Relaxed structures: Ca2PtGe3

In Ca2PtGe3, one Ca atom in 8 (next to 8 Ge and 4 Pt) was replaced by Na, Ba or La. All runs used one cell of 24 atoms, in which the atoms and the lattice relaxed.

Ca2PtGe3 (P6/mmm), relaxed in r2SCAN:
{"group": "P6/mmm", "cell": {"a": 8.456, "c": 4.225}, "sites": [["Ca", "1a", 0, 0, 0], ["Ca", "3f", 0, 0.5, 0], ["Ge", "6m", 0.1672, 0.3343, 0.5], ["Pt", "2d", "1/3", "2/3", 0.5]]}

Ca2PtGe3 (P6/mmm), relaxed in PBEsol:
{"group": "P6/mmm", "cell": {"a": 8.436, "c": 4.154}, "sites": [["Ca", "1a", 0, 0, 0], ["Ca", "3f", 0, 0.5, 0], ["Ge", "6m", 0.1672, 0.3345, 0.5], ["Pt", "2d", "1/3", "2/3", 0.5]]}

Na substituting for Ca (next to 8 Ge and 4 Pt) in Ca2PtGe3 (P6/mmm), 1 in 8, relaxed in r2SCAN:
{"group": "Cmmm", "cell": {"a": 8.42, "b": 14.669, "c": 8.504}, "sites": [["Ca", "2a", 0, 0, 0], ["Ca", "2c", 0, 0.5, 0.5], ["Ca", "2d", 0, 0, 0.5], ["Ca", "4e", 0.25, 0.25, 0], ["Ca", "4f", 0.25, 0.25, 0.5], ["Ge", "8n", 0, 0.1655, 0.251], ["Ge", "16r", 0.2466, 0.4167, 0.2492], ["Na", "2b", 0, 0.5, 0], ["Pt", "8n", 0, 0.3308, 0.2524]]}

Na substituting for Ca (next to 8 Ge and 4 Pt) in Ca2PtGe3 (P6/mmm), 1 in 8, relaxed in PBEsol:
{"group": "Cmmm", "cell": {"a": 8.398, "b": 14.637, "c": 8.374}, "sites": [["Ca", "2a", 0, 0, 0], ["Ca", "2c", 0, 0.5, 0.5], ["Ca", "2d", 0, 0, 0.5], ["Ca", "4e", 0.25, 0.25, 0], ["Ca", "4f", 0.25, 0.25, 0.5], ["Ge", "8n", 0, 0.1655, 0.2515], ["Ge", "16r", 0.2463, 0.4166, 0.2492], ["Na", "2b", 0, 0.5, 0], ["Pt", "8n", 0, 0.3307, 0.2524]]}

Ba substituting for Ca (next to 8 Ge and 4 Pt) in Ca2PtGe3 (P6/mmm), 1 in 8, relaxed in r2SCAN:
{"group": "Cmmm", "cell": {"a": 8.502, "b": 14.71, "c": 8.647}, "sites": [["Ba", "2b", 0, 0.5, 0], ["Ca", "2a", 0, 0, 0], ["Ca", "2c", 0, 0.5, 0.5], ["Ca", "2d", 0, 0, 0.5], ["Ca", "4e", 0.25, 0.25, 0], ["Ca", "4f", 0.25, 0.25, 0.5], ["Ge", "8n", 0, 0.1674, 0.2517], ["Ge", "16r", 0.2488, 0.0846, 0.2597], ["Pt", "8n", 0, 0.3321, 0.2618]]}

Ba substituting for Ca (next to 8 Ge and 4 Pt) in Ca2PtGe3 (P6/mmm), 1 in 8, relaxed in PBEsol:
{"group": "Cmmm", "cell": {"a": 8.478, "b": 14.662, "c": 8.487}, "sites": [["Ba", "2b", 0, 0.5, 0], ["Ca", "2a", 0, 0, 0], ["Ca", "2c", 0, 0.5, 0.5], ["Ca", "2d", 0, 0, 0.5], ["Ca", "4e", 0.25, 0.25, 0], ["Ca", "4f", 0.25, 0.25, 0.5], ["Ge", "8n", 0, 0.1675, 0.2511], ["Ge", "16r", 0.2491, 0.0845, 0.2597], ["Pt", "8n", 0, 0.3323, 0.2631]]}

La substituting for Ca (next to 8 Ge and 4 Pt) in Ca2PtGe3 (P6/mmm), 1 in 8, relaxed in r2SCAN:
{"group": "Cmmm", "cell": {"a": 8.491, "b": 14.627, "c": 8.518}, "sites": [["Ca", "2a", 0, 0, 0], ["Ca", "2c", 0, 0.5, 0.5], ["Ca", "2d", 0, 0, 0.5], ["Ca", "4e", 0.25, 0.25, 0], ["Ca", "4f", 0.25, 0.25, 0.5], ["Ge", "8n", 0, 0.1685, 0.2499], ["Ge", "16r", 0.2485, 0.0842, 0.251], ["La", "2b", 0, 0.5, 0], ["Pt", "8n", 0, 0.3347, 0.2539]]}

La substituting for Ca (next to 8 Ge and 4 Pt) in Ca2PtGe3 (P6/mmm), 1 in 8, relaxed in PBEsol:
{"group": "Cmmm", "cell": {"a": 8.473, "b": 14.592, "c": 8.338}, "sites": [["Ca", "2a", 0, 0, 0], ["Ca", "2c", 0, 0.5, 0.5], ["Ca", "2d", 0, 0, 0.5], ["Ca", "4e", 0.25, 0.25, 0], ["Ca", "4f", 0.25, 0.25, 0.5], ["Ge", "8n", 0, 0.1684, 0.2493], ["Ge", "16r", 0.2487, 0.0841, 0.2505], ["La", "2b", 0, 0.5, 0], ["Pt", "8n", 0, 0.3347, 0.2551]]}
